Relaxed structures: Y4CNS2

In Y4CNS2, a fraction x of the Y atoms was replaced by Sc. Every composition used one cell of 16 atoms with 8 of these sites, and the atoms and the lattice relaxed.

Y4CNS2 (P2/m), relaxed in r2SCAN+D3(BJ):
{"group": "P2/m", "cell": {"a": 6.324, "b": 3.657, "c": 6.604, "beta": 108.65}, "sites": [["C", "1a", 0, 0, 0], ["N", "1e", 0.5, 0.5, 0], ["S", "1f", 0, 0.5, 0.5], ["S", "1g", 0.5, 0, 0.5], ["Y", "2m", 0.2621, 0, 0.7893], ["Y", "2n", 0.2374, 0.5, 0.213]]}

Y4CNS2 (P2/m), relaxed in HISS:
{"group": "P2/m", "cell": {"a": 6.32, "b": 3.656, "c": 6.611, "beta": 108.62}, "sites": [["C", "1a", 0, 0, 0], ["N", "1e", 0.5, 0.5, 0], ["S", "1f", 0, 0.5, 0.5], ["S", "1g", 0.5, 0, 0.5], ["Y", "2m", 0.2621, 0, 0.7901], ["Y", "2n", 0.2367, 0.5, 0.2118]]}

Y5Sc3C2N2S4 (Cm), relaxed in PBEsol:
{"group": "Cm", "cell": {"a": 12.308, "b": 7.06, "c": 7.324, "beta": 123.83}, "sites": [["C", "4b", 0.2499, 0.2554, 0.0039], ["N", "2a", 0.0016, 0, 0.0033], ["N", "2a", 0.0039, 0.5, 0.0034], ["S", "2a", 0.0002, 0.5, 0.5014], ["S", "2a", 0.4938, 0.5, 0.495], ["S", "4b", 0.2505, 0.2571, 0.4937], ["Sc", "2a", 0.2365, 0.5, 0.2045], ["Sc", "2a", 0.2381, 0, 0.208], ["Sc", "2a", 0.2617, 0.5, 0.7982], ["Y", "2a", 0.2598, 0, 0.781], ["Y", "4b", 0.0129, 0.2499, 0.7908], ["Y", "4b", 0.489, 0.2509, 0.2142]]}

Y5Sc3C2N2S4 (Cm), relaxed in r2SCAN+D3(BJ):
{"group": "Cm", "cell": {"a": 12.393, "b": 7.103, "c": 7.365, "beta": 123.85}, "sites": [["C", "4b", 0.2498, 0.2555, 0.0038], ["N", "2a", 0.0015, 0, 0.0032], ["N", "2a", 0.0037, 0.5, 0.0032], ["S", "2a", 0.0002, 0.5, 0.5014], ["S", "2a", 0.4941, 0.5, 0.4952], ["S", "4b", 0.2504, 0.2567, 0.4937], ["Sc", "2a", 0.2366, 0.5, 0.204], ["Sc", "2a", 0.2383, 0, 0.2074], ["Sc", "2a", 0.2615, 0.5, 0.7988], ["Y", "2a", 0.2599, 0, 0.7818], ["Y", "4b", 0.0132, 0.2499, 0.7914], ["Y", "4b", 0.4887, 0.251, 0.2136]]}

Y5Sc3C2N2S4 (Cm), relaxed in HSE06:
{"group": "Cm", "cell": {"a": 12.4, "b": 7.103, "c": 7.38, "beta": 123.77}, "sites": [["C", "4b", 0.2498, 0.2555, 0.0038], ["N", "2a", 0.0017, 0, 0.0034], ["N", "2a", 0.004, 0.5, 0.0035], ["S", "2a", 0.0002, 0.5, 0.5014], ["S", "2a", 0.4942, 0.5, 0.4953], ["S", "4b", 0.2504, 0.2567, 0.4938], ["Sc", "2a", 0.2361, 0.5, 0.2029], ["Sc", "2a", 0.2378, 0, 0.2055], ["Sc", "2a", 0.2619, 0.5, 0.8007], ["Y", "2a", 0.26, 0, 0.7823], ["Y", "4b", 0.0132, 0.2499, 0.7915], ["Y", "4b", 0.4887, 0.2509, 0.2134]]}

Y5Sc3C2N2S4 (Cm), relaxed in HISS:
{"group": "Cm", "cell": {"a": 12.392, "b": 7.096, "c": 7.371, "beta": 123.77}, "sites": [["C", "4b", 0.2498, 0.2555, 0.0039], ["N", "2a", 0.0016, 0, 0.0033], ["N", "2a", 0.0041, 0.5, 0.0036], ["S", "2a", 0.0002, 0.5, 0.5014], ["S", "2a", 0.4943, 0.5, 0.4954], ["S", "4b", 0.2504, 0.2566, 0.4938], ["Sc", "2a", 0.236, 0.5, 0.2025], ["Sc", "2a", 0.2377, 0, 0.2046], ["Sc", "2a", 0.262, 0.5, 0.8016], ["Y", "2a", 0.2601, 0, 0.7828], ["Y", "4b", 0.0132, 0.2499, 0.7916], ["Y", "4b", 0.4886, 0.2509, 0.2132]]}

Y3Sc5C2N2S4 (Cm), relaxed in PBEsol:
{"group": "Cm", "cell": {"a": 12.093, "b": 6.934, "c": 7.195, "beta": 123.82}, "sites": [["C", "2a", 0.0009, 0.5, 0.0025], ["C", "2a", 0.0046, 0, 0.0042], ["N", "4b", 0.2481, 0.2447, 0.0031], ["S", "2a", 0.0007, 0, 0.5012], ["S", "2a", 0.493, 0, 0.4928], ["S", "4b", 0.2507, 0.2427, 0.4944], ["Sc", "2a", 0.2332, 0, 0.2017], ["Sc", "4b", 0.0139, 0.2489, 0.7959], ["Sc", "4b", 0.49, 0.2489, 0.2109], ["Y", "2a", 0.2392, 0.5, 0.2141], ["Y", "2a", 0.2608, 0.5, 0.7838], ["Y", "2a", 0.2621, 0, 0.7911]]}

Y3Sc5C2N2S4 (Cm), relaxed in r2SCAN+D3(BJ):
{"group": "Cm", "cell": {"a": 12.171, "b": 6.975, "c": 7.232, "beta": 123.85}, "sites": [["C", "2a", 0.0009, 0.5, 0.0024], ["C", "2a", 0.0046, 0, 0.0041], ["N", "4b", 0.248, 0.2447, 0.0029], ["S", "2a", 0.0007, 0, 0.5011], ["S", "2a", 0.4933, 0, 0.4928], ["S", "4b", 0.2506, 0.243, 0.4945], ["Sc", "2a", 0.2329, 0, 0.2013], ["Sc", "4b", 0.0138, 0.249, 0.7965], ["Sc", "4b", 0.4902, 0.2488, 0.2104], ["Y", "2a", 0.239, 0.5, 0.2135], ["Y", "2a", 0.2611, 0.5, 0.7847], ["Y", "2a", 0.2623, 0, 0.7917]]}

Y3Sc5C2N2S4 (Cm), relaxed in HSE06:
{"group": "Cm", "cell": {"a": 12.182, "b": 6.976, "c": 7.249, "beta": 123.76}, "sites": [["C", "2a", 0.001, 0.5, 0.0026], ["C", "2a", 0.0046, 0, 0.0041], ["N", "4b", 0.2479, 0.2444, 0.003], ["S", "2a", 0.0007, 0, 0.5011], ["S", "2a", 0.4933, 0, 0.4928], ["S", "4b", 0.2506, 0.243, 0.4945], ["Sc", "2a", 0.2327, 0, 0.2005], ["Sc", "4b", 0.0142, 0.2491, 0.798], ["Sc", "4b", 0.4899, 0.2487, 0.2091], ["Y", "2a", 0.239, 0.5, 0.2135], ["Y", "2a", 0.2612, 0.5, 0.7848], ["Y", "2a", 0.2623, 0, 0.7915]]}

Y3Sc5C2N2S4 (Cm), relaxed in HISS:
{"group": "Cm", "cell": {"a": 12.172, "b": 6.968, "c": 7.239, "beta": 123.76}, "sites": [["C", "2a", 0.0009, 0.5, 0.0025], ["C", "2a", 0.0047, 0, 0.0042], ["N", "4b", 0.248, 0.2443, 0.0031], ["S", "2a", 0.0007, 0, 0.5011], ["S", "2a", 0.4934, 0, 0.4928], ["S", "4b", 0.2506, 0.2432, 0.4945], ["Sc", "2a", 0.2327, 0, 0.2004], ["Sc", "4b", 0.0142, 0.2491, 0.7985], ["Sc", "4b", 0.4897, 0.2486, 0.2084], ["Y", "2a", 0.2389, 0.5, 0.2133], ["Y", "2a", 0.2613, 0.5, 0.7851], ["Y", "2a", 0.2623, 0, 0.7915]]}

YSc3CNS2 (C2/m), relaxed in PBEsol:
{"group": "C2/m", "cell": {"a": 11.97, "b": 6.882, "c": 7.132, "beta": 123.81}, "sites": [["C", "2a", 0, 0, 0], ["C", "2b", 0, 0.5, 0], ["N", "4e", 0.25, 0.25, 0], ["S", "2c", 0, 0, 0.5], ["S", "2d", 0, 0.5, 0.5], ["S", "4f", 0.25, 0.25, 0.5], ["Sc", "4i", 0.2335, 0, 0.2056], ["Sc", "8j", 0.0125, 0.2503, 0.7918], ["Y", "4i", 0.2387, 0.5, 0.2113]]}

YSc3CNS2 (C2/m), relaxed in r2SCAN+D3(BJ):
{"group": "C2/m", "cell": {"a": 12.044, "b": 6.922, "c": 7.167, "beta": 123.84}, "sites": [["C", "2a", 0, 0, 0], ["C", "2b", 0, 0.5, 0], ["N", "4e", 0.25, 0.25, 0], ["S", "2c", 0, 0, 0.5], ["S", "2d", 0, 0.5, 0.5], ["S", "4f", 0.25, 0.25, 0.5], ["Sc", "4i", 0.2331, 0, 0.2053], ["Sc", "8j", 0.0125, 0.2504, 0.7924], ["Y", "4i", 0.2385, 0.5, 0.2107]]}

YSc3CNS2 (C2/m), relaxed in HSE06:
{"group": "C2/m", "cell": {"a": 12.054, "b": 6.925, "c": 7.185, "beta": 123.75}, "sites": [["C", "2a", 0, 0, 0], ["C", "2b", 0, 0.5, 0], ["N", "4e", 0.25, 0.25, 0], ["S", "2c", 0, 0, 0.5], ["S", "2d", 0, 0.5, 0.5], ["S", "4f", 0.25, 0.25, 0.5], ["Sc", "4i", 0.2327, 0, 0.2042], ["Sc", "8j", 0.0127, 0.2506, 0.7937], ["Y", "4i", 0.2385, 0.5, 0.2109]]}

YSc3CNS2 (C2/m), relaxed in HISS:
{"group": "C2/m", "cell": {"a": 12.043, "b": 6.918, "c": 7.175, "beta": 123.75}, "sites": [["C", "2a", 0, 0, 0], ["C", "2b", 0, 0.5, 0], ["N", "4e", 0.25, 0.25, 0], ["S", "2c", 0, 0, 0.5], ["S", "2d", 0, 0.5, 0.5], ["S", "4f", 0.25, 0.25, 0.5], ["Sc", "4i", 0.2325, 0, 0.2038], ["Sc", "8j", 0.0128, 0.2507, 0.7942], ["Y", "4i", 0.2384, 0.5, 0.2108]]}

Sc4CNS2 (P2/m), relaxed in r2SCAN:
{"group": "P2/m", "cell": {"a": 5.904, "b": 3.412, "c": 6.174, "beta": 108.59}, "sites": [["C", "1a", 0, 0, 0], ["N", "1e", 0.5, 0.5, 0], ["S", "1f", 0, 0.5, 0.5], ["S", "1g", 0.5, 0, 0.5], ["Sc", "2m", 0.2634, 0, 0.7946], ["Sc", "2n", 0.2354, 0.5, 0.208]]}

Sc4CNS2 (P2/m), relaxed in PBEsol:
{"group": "P2/m", "cell": {"a": 5.844, "b": 3.377, "c": 6.115, "beta": 108.59}, "sites": [["C", "1a", 0, 0, 0], ["N", "1e", 0.5, 0.5, 0], ["S", "1f", 0, 0.5, 0.5], ["S", "1g", 0.5, 0, 0.5], ["Sc", "2m", 0.2637, 0, 0.7939], ["Sc", "2n", 0.2361, 0.5, 0.2089]]}

Sc4CNS2 (P2/m), relaxed in r2SCAN+D3(BJ):
{"group": "P2/m", "cell": {"a": 5.876, "b": 3.396, "c": 6.14, "beta": 108.61}, "sites": [["C", "1a", 0, 0, 0], ["N", "1e", 0.5, 0.5, 0], ["S", "1f", 0, 0.5, 0.5], ["S", "1g", 0.5, 0, 0.5], ["Sc", "2m", 0.2634, 0, 0.7942], ["Sc", "2n", 0.2356, 0.5, 0.2084]]}

Sc4CNS2 (P2/m), relaxed in HSE06:
{"group": "P2/m", "cell": {"a": 5.882, "b": 3.4, "c": 6.164, "beta": 108.56}, "sites": [["C", "1a", 0, 0, 0], ["N", "1e", 0.5, 0.5, 0], ["S", "1f", 0, 0.5, 0.5], ["S", "1g", 0.5, 0, 0.5], ["Sc", "2m", 0.2633, 0, 0.795], ["Sc", "2n", 0.235, 0.5, 0.2074]]}

Sc4CNS2 (P2/m), relaxed in HISS:
{"group": "P2/m", "cell": {"a": 5.875, "b": 3.396, "c": 6.154, "beta": 108.56}, "sites": [["C", "1a", 0, 0, 0], ["N", "1e", 0.5, 0.5, 0], ["S", "1f", 0, 0.5, 0.5], ["S", "1g", 0.5, 0, 0.5], ["Sc", "2m", 0.2631, 0, 0.7952], ["Sc", "2n", 0.2346, 0.5, 0.207]]}
